Relaxed structures: Cd3Hg5S6Se2

In Cd3Hg5S6Se2, every Cd atom was replaced by Be, Mg or Pb. Each began in the structure of Cd3Hg5S6Se2, and the atoms and the lattice relaxed within its symmetry.

Cd3Hg5S6Se2 (P3m1), relaxed in SG4 (VASP):
{"group": "P3m1", "cell": {"a": 4.192, "c": 27.417}, "sites": [["Cd", "1a", 0, 0, 0.4998], ["Cd", "1b", "1/3", "2/3", 0.753], ["Cd", "1c", "2/3", "1/3", 0.6211], ["Hg", "1a", 0, 0, 0.9976], ["Hg", "1b", "1/3", "2/3", 0.1207], ["Hg", "1b", "1/3", "2/3", 0.378], ["Hg", "1c", "2/3", "1/3", 0.2553], ["Hg", "1c", "2/3", "1/3", 0.8748], ["S", "1a", 0, 0, 0.091], ["S", "1a", 0, 0, 0.5922], ["S", "1b", "1/3", "2/3", 0.471], ["S", "1b", "1/3", "2/3", 0.8451], ["S", "1c", "2/3", "1/3", 0.3477], ["S", "1c", "2/3", "1/3", 0.9679], ["Se", "1b", "1/3", "2/3", 0.2178], ["Se", "1c", "2/3", "1/3", 0.7173]]}

Cd3Hg5S6Se2 (P3m1), relaxed in r2SCAN+rVV10+SOC (our DFT code):
{"group": "P3m1", "cell": {"a": 4.188, "c": 27.406}, "sites": [["Cd", "1a", 0, 0, 0.4993], ["Cd", "1b", "1/3", "2/3", 0.7534], ["Cd", "1c", "2/3", "1/3", 0.6212], ["Hg", "1a", 0, 0, 0.998], ["Hg", "1b", "1/3", "2/3", 0.1207], ["Hg", "1b", "1/3", "2/3", 0.3773], ["Hg", "1c", "2/3", "1/3", 0.2549], ["Hg", "1c", "2/3", "1/3", 0.8756], ["S", "1a", 0, 0, 0.0912], ["S", "1a", 0, 0, 0.5919], ["S", "1b", "1/3", "2/3", 0.4703], ["S", "1b", "1/3", "2/3", 0.8458], ["S", "1c", "2/3", "1/3", 0.3472], ["S", "1c", "2/3", "1/3", 0.9685], ["Se", "1b", "1/3", "2/3", 0.2176], ["Se", "1c", "2/3", "1/3", 0.7175]]}

Cd3Hg5S6Se2 (P3m1), relaxed in HISS (our DFT code):
{"group": "P3m1", "cell": {"a": 4.194, "c": 27.424}, "sites": [["Cd", "1a", 0, 0, 0.4992], ["Cd", "1b", "1/3", "2/3", 0.7532], ["Cd", "1c", "2/3", "1/3", 0.6212], ["Hg", "1a", 0, 0, 0.9983], ["Hg", "1b", "1/3", "2/3", 0.1213], ["Hg", "1b", "1/3", "2/3", 0.3772], ["Hg", "1c", "2/3", "1/3", 0.2546], ["Hg", "1c", "2/3", "1/3", 0.8755], ["S", "1a", 0, 0, 0.0913], ["S", "1a", 0, 0, 0.5918], ["S", "1b", "1/3", "2/3", 0.4702], ["S", "1b", "1/3", "2/3", 0.8456], ["S", "1c", "2/3", "1/3", 0.3471], ["S", "1c", "2/3", "1/3", 0.9684], ["Se", "1b", "1/3", "2/3", 0.218], ["Se", "1c", "2/3", "1/3", 0.7176]]}

Be3Hg5S6Se2 (P3m1), relaxed in PBEsol (our DFT code):
{"group": "P3m1", "cell": {"a": 3.871, "c": 26.6}, "sites": [["Be", "1a", 0, 0, 0.5231], ["Be", "1b", "1/3", "2/3", 0.7318], ["Be", "1c", "2/3", "1/3", 0.6232], ["Hg", "1a", 0, 0, 0.9884], ["Hg", "1b", "1/3", "2/3", 0.1244], ["Hg", "1b", "1/3", "2/3", 0.408], ["Hg", "1c", "2/3", "1/3", 0.2721], ["Hg", "1c", "2/3", "1/3", 0.8525], ["S", "1a", 0, 0, 0.0808], ["S", "1a", 0, 0, 0.6006], ["S", "1b", "1/3", "2/3", 0.5011], ["S", "1b", "1/3", "2/3", 0.8091], ["S", "1c", "2/3", "1/3", 0.364], ["S", "1c", "2/3", "1/3", 0.9447], ["Se", "1b", "1/3", "2/3", 0.221], ["Se", "1c", "2/3", "1/3", 0.7055]]}

Be3Hg5S6Se2 (P3m1), relaxed in SG4 (VASP):
{"group": "P3m1", "cell": {"a": 3.864, "c": 26.66}, "sites": [["Be", "1a", 0, 0, 0.5236], ["Be", "1b", "1/3", "2/3", 0.7312], ["Be", "1c", "2/3", "1/3", 0.6231], ["Hg", "1a", 0, 0, 0.9883], ["Hg", "1b", "1/3", "2/3", 0.1246], ["Hg", "1b", "1/3", "2/3", 0.4089], ["Hg", "1c", "2/3", "1/3", 0.2727], ["Hg", "1c", "2/3", "1/3", 0.852], ["S", "1a", 0, 0, 0.0805], ["S", "1a", 0, 0, 0.6008], ["S", "1b", "1/3", "2/3", 0.5019], ["S", "1b", "1/3", "2/3", 0.8081], ["S", "1c", "2/3", "1/3", 0.3644], ["S", "1c", "2/3", "1/3", 0.9441], ["Se", "1b", "1/3", "2/3", 0.2211], ["Se", "1c", "2/3", "1/3", 0.7052]]}

Be3Hg5S6Se2 (P3m1), relaxed in r2SCAN+rVV10+SOC (our DFT code):
{"group": "P3m1", "cell": {"a": 3.861, "c": 26.755}, "sites": [["Be", "1a", 0, 0, 0.523], ["Be", "1b", "1/3", "2/3", 0.7322], ["Be", "1c", "2/3", "1/3", 0.6236], ["Hg", "1a", 0, 0, 0.9891], ["Hg", "1b", "1/3", "2/3", 0.125], ["Hg", "1b", "1/3", "2/3", 0.4079], ["Hg", "1c", "2/3", "1/3", 0.2722], ["Hg", "1c", "2/3", "1/3", 0.8533], ["S", "1a", 0, 0, 0.0807], ["S", "1a", 0, 0, 0.6001], ["S", "1b", "1/3", "2/3", 0.5003], ["S", "1b", "1/3", "2/3", 0.809], ["S", "1c", "2/3", "1/3", 0.3632], ["S", "1c", "2/3", "1/3", 0.9447], ["Se", "1b", "1/3", "2/3", 0.2207], ["Se", "1c", "2/3", "1/3", 0.7054]]}

Be3Hg5S6Se2 (P3m1), relaxed in HISS (our DFT code):
{"group": "P3m1", "cell": {"a": 3.898, "c": 26.466}, "sites": [["Be", "1a", 0, 0, 0.5227], ["Be", "1b", "1/3", "2/3", 0.7329], ["Be", "1c", "2/3", "1/3", 0.6236], ["Hg", "1a", 0, 0, 0.9886], ["Hg", "1b", "1/3", "2/3", 0.1243], ["Hg", "1b", "1/3", "2/3", 0.4061], ["Hg", "1c", "2/3", "1/3", 0.2707], ["Hg", "1c", "2/3", "1/3", 0.8529], ["S", "1a", 0, 0, 0.0817], ["S", "1a", 0, 0, 0.6003], ["S", "1b", "1/3", "2/3", 0.4997], ["S", "1b", "1/3", "2/3", 0.8105], ["S", "1c", "2/3", "1/3", 0.3632], ["S", "1c", "2/3", "1/3", 0.9459], ["Se", "1b", "1/3", "2/3", 0.2213], ["Se", "1c", "2/3", "1/3", 0.7061]]}

Mg3Hg5S6Se2 (P3m1), relaxed in PBEsol (our DFT code):
{"group": "P3m1", "cell": {"a": 4.146, "c": 27.064}, "sites": [["Hg", "1a", 0, 0, 0.9954], ["Hg", "1b", "1/3", "2/3", 0.1209], ["Hg", "1b", "1/3", "2/3", 0.3839], ["Hg", "1c", "2/3", "1/3", 0.2582], ["Hg", "1c", "2/3", "1/3", 0.8702], ["Mg", "1a", 0, 0, 0.5032], ["Mg", "1b", "1/3", "2/3", 0.7482], ["Mg", "1c", "2/3", "1/3", 0.6203], ["S", "1a", 0, 0, 0.0896], ["S", "1a", 0, 0, 0.5937], ["S", "1b", "1/3", "2/3", 0.478], ["S", "1b", "1/3", "2/3", 0.8389], ["S", "1c", "2/3", "1/3", 0.3515], ["S", "1c", "2/3", "1/3", 0.9641], ["Se", "1b", "1/3", "2/3", 0.219], ["Se", "1c", "2/3", "1/3", 0.7153]]}

Mg3Hg5S6Se2 (P3m1), relaxed in SG4 (VASP):
{"group": "P3m1", "cell": {"a": 4.147, "c": 27.069}, "sites": [["Hg", "1a", 0, 0, 0.9951], ["Hg", "1b", "1/3", "2/3", 0.121], ["Hg", "1b", "1/3", "2/3", 0.3846], ["Hg", "1c", "2/3", "1/3", 0.2587], ["Hg", "1c", "2/3", "1/3", 0.8695], ["Mg", "1a", 0, 0, 0.5037], ["Mg", "1b", "1/3", "2/3", 0.7477], ["Mg", "1c", "2/3", "1/3", 0.6201], ["S", "1a", 0, 0, 0.0894], ["S", "1a", 0, 0, 0.594], ["S", "1b", "1/3", "2/3", 0.4788], ["S", "1b", "1/3", "2/3", 0.838], ["S", "1c", "2/3", "1/3", 0.3521], ["S", "1c", "2/3", "1/3", 0.9636], ["Se", "1b", "1/3", "2/3", 0.2191], ["Se", "1c", "2/3", "1/3", 0.7149]]}

Mg3Hg5S6Se2 (P3m1), relaxed in r2SCAN+rVV10+SOC (our DFT code):
{"group": "P3m1", "cell": {"a": 4.137, "c": 27.104}, "sites": [["Hg", "1a", 0, 0, 0.9957], ["Hg", "1b", "1/3", "2/3", 0.1213], ["Hg", "1b", "1/3", "2/3", 0.384], ["Hg", "1c", "2/3", "1/3", 0.2584], ["Hg", "1c", "2/3", "1/3", 0.8705], ["Mg", "1a", 0, 0, 0.5033], ["Mg", "1b", "1/3", "2/3", 0.748], ["Mg", "1c", "2/3", "1/3", 0.6206], ["S", "1a", 0, 0, 0.0895], ["S", "1a", 0, 0, 0.5936], ["S", "1b", "1/3", "2/3", 0.478], ["S", "1b", "1/3", "2/3", 0.8382], ["S", "1c", "2/3", "1/3", 0.3514], ["S", "1c", "2/3", "1/3", 0.964], ["Se", "1b", "1/3", "2/3", 0.2188], ["Se", "1c", "2/3", "1/3", 0.7152]]}

Mg3Hg5S6Se2 (P3m1), relaxed in HISS (our DFT code):
{"group": "P3m1", "cell": {"a": 4.146, "c": 27.08}, "sites": [["Hg", "1a", 0, 0, 0.9958], ["Hg", "1b", "1/3", "2/3", 0.1215], ["Hg", "1b", "1/3", "2/3", 0.3835], ["Hg", "1c", "2/3", "1/3", 0.2579], ["Hg", "1c", "2/3", "1/3", 0.8703], ["Mg", "1a", 0, 0, 0.5032], ["Mg", "1b", "1/3", "2/3", 0.7482], ["Mg", "1c", "2/3", "1/3", 0.6204], ["S", "1a", 0, 0, 0.0898], ["S", "1a", 0, 0, 0.5935], ["S", "1b", "1/3", "2/3", 0.4775], ["S", "1b", "1/3", "2/3", 0.8386], ["S", "1c", "2/3", "1/3", 0.3513], ["S", "1c", "2/3", "1/3", 0.9642], ["Se", "1b", "1/3", "2/3", 0.2192], ["Se", "1c", "2/3", "1/3", 0.7154]]}

Pb3Hg5S6Se2 (P3m1), unstable to distortion according to a learned potential, relaxed in PBEsol (our DFT code):
{"group": "P3m1", "cell": {"a": 4.215, "c": 30.272}, "sites": [["Hg", "1a", 0, 0, 0.0108], ["Hg", "1b", "1/3", "2/3", 0.1211], ["Hg", "1b", "1/3", "2/3", 0.3508], ["Hg", "1c", "2/3", "1/3", 0.2417], ["Hg", "1c", "2/3", "1/3", 0.901], ["Pb", "1a", 0, 0, 0.4807], ["Pb", "1b", "1/3", "2/3", 0.7763], ["Pb", "1c", "2/3", "1/3", 0.6244], ["S", "1a", 0, 0, 0.0972], ["S", "1a", 0, 0, 0.5803], ["S", "1b", "1/3", "2/3", 0.4378], ["S", "1b", "1/3", "2/3", 0.8764], ["S", "1c", "2/3", "1/3", 0.3277], ["S", "1c", "2/3", "1/3", 0.987], ["Se", "1b", "1/3", "2/3", 0.2108], ["Se", "1c", "2/3", "1/3", 0.7262]]}

Pb3Hg5S6Se2 (P3m1), unstable to distortion according to a learned potential, relaxed in SG4 (VASP):
{"group": "P3m1", "cell": {"a": 4.221, "c": 30.304}, "sites": [["Hg", "1a", 0, 0, 0.0107], ["Hg", "1b", "1/3", "2/3", 0.1211], ["Hg", "1b", "1/3", "2/3", 0.351], ["Hg", "1c", "2/3", "1/3", 0.2419], ["Hg", "1c", "2/3", "1/3", 0.9008], ["Pb", "1a", 0, 0, 0.4809], ["Pb", "1b", "1/3", "2/3", 0.7761], ["Pb", "1c", "2/3", "1/3", 0.6243], ["S", "1a", 0, 0, 0.0972], ["S", "1a", 0, 0, 0.5804], ["S", "1b", "1/3", "2/3", 0.4382], ["S", "1b", "1/3", "2/3", 0.876], ["S", "1c", "2/3", "1/3", 0.328], ["S", "1c", "2/3", "1/3", 0.9869], ["Se", "1b", "1/3", "2/3", 0.2109], ["Se", "1c", "2/3", "1/3", 0.726]]}

Pb3Hg5S6Se2 (P3m1), unstable to distortion according to a learned potential, relaxed in r2SCAN+rVV10+SOC (our DFT code):
{"group": "P3m1", "cell": {"a": 4.202, "c": 30.52}, "sites": [["Hg", "1a", 0, 0, 0.0115], ["Hg", "1b", "1/3", "2/3", 0.1208], ["Hg", "1b", "1/3", "2/3", 0.3487], ["Hg", "1c", "2/3", "1/3", 0.2407], ["Hg", "1c", "2/3", "1/3", 0.9027], ["Pb", "1a", 0, 0, 0.4791], ["Pb", "1b", "1/3", "2/3", 0.7775], ["Pb", "1c", "2/3", "1/3", 0.6242], ["S", "1a", 0, 0, 0.0979], ["S", "1a", 0, 0, 0.5798], ["S", "1b", "1/3", "2/3", 0.4357], ["S", "1b", "1/3", "2/3", 0.8789], ["S", "1c", "2/3", "1/3", 0.3265], ["S", "1c", "2/3", "1/3", 0.9888], ["Se", "1b", "1/3", "2/3", 0.2103], ["Se", "1c", "2/3", "1/3", 0.7272]]}

Pb3Hg5S6Se2 (P3m1), unstable to distortion according to a learned potential, relaxed in HISS (our DFT code):
{"group": "P3m1", "cell": {"a": 4.22, "c": 30.58}, "sites": [["Hg", "1a", 0, 0, 0.0114], ["Hg", "1b", "1/3", "2/3", 0.1208], ["Hg", "1b", "1/3", "2/3", 0.3484], ["Hg", "1c", "2/3", "1/3", 0.2402], ["Hg", "1c", "2/3", "1/3", 0.9027], ["Pb", "1a", 0, 0, 0.478], ["Pb", "1b", "1/3", "2/3", 0.7766], ["Pb", "1c", "2/3", "1/3", 0.6231], ["S", "1a", 0, 0, 0.0986], ["S", "1a", 0, 0, 0.5801], ["S", "1b", "1/3", "2/3", 0.4359], ["S", "1b", "1/3", "2/3", 0.8795], ["S", "1c", "2/3", "1/3", 0.3268], ["S", "1c", "2/3", "1/3", 0.9894], ["Se", "1b", "1/3", "2/3", 0.2112], ["Se", "1c", "2/3", "1/3", 0.7276]]}

Pb3Hg5S6Se2 (P3m1), held on the lattice of Cd3Hg5S6Se2, relaxed in r2SCAN (our DFT code):
{"group": "P3m1", "cell": {"a": 4.222, "c": 27.617}, "sites": [["Hg", "1a", 0, 0, 0.0065], ["Hg", "1b", "1/3", "2/3", 0.1153], ["Hg", "1b", "1/3", "2/3", 0.3458], ["Hg", "1c", "2/3", "1/3", 0.2376], ["Hg", "1c", "2/3", "1/3", 0.898], ["Pb", "1a", 0, 0, 0.4799], ["Pb", "1b", "1/3", "2/3", 0.78], ["Pb", "1c", "2/3", "1/3", 0.6252], ["S", "1a", 0, 0, 0.0993], ["S", "1a", 0, 0, 0.5814], ["S", "1b", "1/3", "2/3", 0.4379], ["S", "1b", "1/3", "2/3", 0.8832], ["S", "1c", "2/3", "1/3", 0.3296], ["S", "1c", "2/3", "1/3", 0.9906], ["Se", "1b", "1/3", "2/3", 0.211], ["Se", "1c", "2/3", "1/3", 0.7289]]}

Pb3Hg5S6Se2 (P3m1), held on the lattice of Cd3Hg5S6Se2, relaxed in PBEsol (our DFT code):
{"group": "P3m1", "cell": {"a": 4.184, "c": 27.376}, "sites": [["Hg", "1a", 0, 0, 0.0063], ["Hg", "1b", "1/3", "2/3", 0.1155], ["Hg", "1b", "1/3", "2/3", 0.3467], ["Hg", "1c", "2/3", "1/3", 0.2383], ["Hg", "1c", "2/3", "1/3", 0.8972], ["Pb", "1a", 0, 0, 0.4806], ["Pb", "1b", "1/3", "2/3", 0.7802], ["Pb", "1c", "2/3", "1/3", 0.6256], ["S", "1a", 0, 0, 0.0988], ["S", "1a", 0, 0, 0.5813], ["S", "1b", "1/3", "2/3", 0.4384], ["S", "1b", "1/3", "2/3", 0.8826], ["S", "1c", "2/3", "1/3", 0.33], ["S", "1c", "2/3", "1/3", 0.9896], ["Se", "1b", "1/3", "2/3", 0.2109], ["Se", "1c", "2/3", "1/3", 0.7284]]}

Pb3Hg5S6Se2 (P3m1), held on the lattice of Cd3Hg5S6Se2, relaxed in SG4 (VASP):
{"group": "P3m1", "cell": {"a": 4.192, "c": 27.418}, "sites": [["Hg", "1a", 0, 0, 0.0062], ["Hg", "1b", "1/3", "2/3", 0.1154], ["Hg", "1b", "1/3", "2/3", 0.3467], ["Hg", "1c", "2/3", "1/3", 0.2385], ["Hg", "1c", "2/3", "1/3", 0.8972], ["Pb", "1a", 0, 0, 0.4807], ["Pb", "1b", "1/3", "2/3", 0.7801], ["Pb", "1c", "2/3", "1/3", 0.6255], ["S", "1a", 0, 0, 0.0987], ["S", "1a", 0, 0, 0.5813], ["S", "1b", "1/3", "2/3", 0.4386], ["S", "1b", "1/3", "2/3", 0.8824], ["S", "1c", "2/3", "1/3", 0.3302], ["S", "1c", "2/3", "1/3", 0.9896], ["Se", "1b", "1/3", "2/3", 0.2109], ["Se", "1c", "2/3", "1/3", 0.7283]]}

Pb3Hg5S6Se2 (P3m1), held on the lattice of Cd3Hg5S6Se2, relaxed in r2SCAN+rVV10+SOC (our DFT code):
{"group": "P3m1", "cell": {"a": 4.188, "c": 27.406}, "sites": [["Hg", "1a", 0, 0, 0.006], ["Hg", "1b", "1/3", "2/3", 0.114], ["Hg", "1b", "1/3", "2/3", 0.3444], ["Hg", "1c", "2/3", "1/3", 0.2366], ["Hg", "1c", "2/3", "1/3", 0.8979], ["Pb", "1a", 0, 0, 0.4796], ["Pb", "1b", "1/3", "2/3", 0.7821], ["Pb", "1c", "2/3", "1/3", 0.6261], ["S", "1a", 0, 0, 0.0994], ["S", "1a", 0, 0, 0.5814], ["S", "1b", "1/3", "2/3", 0.4368], ["S", "1b", "1/3", "2/3", 0.886], ["S", "1c", "2/3", "1/3", 0.3289], ["S", "1c", "2/3", "1/3", 0.9913], ["Se", "1b", "1/3", "2/3", 0.2101], ["Se", "1c", "2/3", "1/3", 0.7299]]}

Pb3Hg5S6Se2 (P3m1), held on the lattice of Cd3Hg5S6Se2, relaxed in HISS (our DFT code):
{"group": "P3m1", "cell": {"a": 4.194, "c": 27.423}, "sites": [["Hg", "1a", 0, 0, 0.0072], ["Hg", "1b", "1/3", "2/3", 0.1161], ["Hg", "1b", "1/3", "2/3", 0.3463], ["Hg", "1c", "2/3", "1/3", 0.2377], ["Hg", "1c", "2/3", "1/3", 0.8985], ["Pb", "1a", 0, 0, 0.4795], ["Pb", "1b", "1/3", "2/3", 0.7794], ["Pb", "1c", "2/3", "1/3", 0.6245], ["S", "1a", 0, 0, 0.0995], ["S", "1a", 0, 0, 0.5813], ["S", "1b", "1/3", "2/3", 0.4379], ["S", "1b", "1/3", "2/3", 0.8829], ["S", "1c", "2/3", "1/3", 0.3293], ["S", "1c", "2/3", "1/3", 0.9906], ["Se", "1b", "1/3", "2/3", 0.2114], ["Se", "1c", "2/3", "1/3", 0.7285]]}
